Cubic ScPdZnSn from first principles

This crystal was derived from ScPdCuSn (F-43m) by replacing Cu by Zn.

Structure relaxed by r2SCAN in our DFT code. Relaxed separately: the hybrid HSE06 (our DFT code).

Computing times, on virtual CPUs of a shared AMD EPYC server
Method | k-points | One run
r2SCAN (our DFT code) | 10×10×10 | 32 s on 1 CPU
r2SCAN+SOC (our DFT code) | 10×10×10 | 58 s on 1 CPU
MS-PBEl (VASP) | 10×10×10 | not given
HSE06 (our DFT code) | 8×8×8 | 37 s on 4 CPUs
HSE12s+SOC (our DFT code) | 8×8×8 | 93 s on 12 CPUs
One run is the wall time to compute the 4-atom cell from scratch, at fixed geometry with those k-points, plus any analysis of its bands, orbitals and charges, which differs between methods.

The plasma energy is the unscreened one, from the bands' slopes on the Fermi surface, which was sampled on a fine grid of its own, and not on the k-mesh. It is not the plasmon's energy, which is shifted by transitions between bands. Among metals that have been measured, Drude fits to optical data mostly come within 10% of such values for simple and noble metals. They are up to about 40% lower for transition metals and their compounds, and lower still for strongly correlated ones. The product ρλ of resistivity and mean free path follows from the Fermi surface alone, which was sampled on a fine grid of its own, and not on the k-mesh. It assumes one mean free path λ for all electrons, and gives neither ρ nor λ by itself. The smaller it is, the less resistivity a thin film's or wire's surfaces add. As a guide to real films it is rough: among metals that have been measured, fits to resistivity against thickness match it for some, and are larger for most, at times tenfold. HSE06 tends to make a metal's bands too wide and its moments too large, so a GGA is often nearer to measurement.

Property | Method and value
Formation energy (eV/atom) | r2SCAN gives −0.567, HSE06 gives −0.654
Volume per atom (Å³) | r2SCAN gives 17.75, HSE06 gives 17.89
Drude plasma energy (mean over directions), in eV | r2SCAN gives 5.50
Resistivity times mean free path, ρλ (mean over directions), in 10⁻¹⁶ Ω m² | r2SCAN gives 12.2

It has no band gap in r2SCAN. It has none in HSE06 or HSE12s+SOC either.

At 0 K, PBEsol in our DFT code finds an imaginary vibration in a supercell of 256 atoms, which may only come from too few k-points, though HSE06 finds no imaginary vibration at the zone centre.

The crystal is cubic (F-43m). Its primitive cell in POSCAR format:
ScPdZnSn
1.0
0 3.2868 3.2868
3.2868 0 3.2868
3.2868 3.2868 0
Sc Zn Pd Sn
1 1 1 1
Direct
0 0 0
0.25 0.25 0.25
0.75 0.75 0.75
0.5 0.5 0.5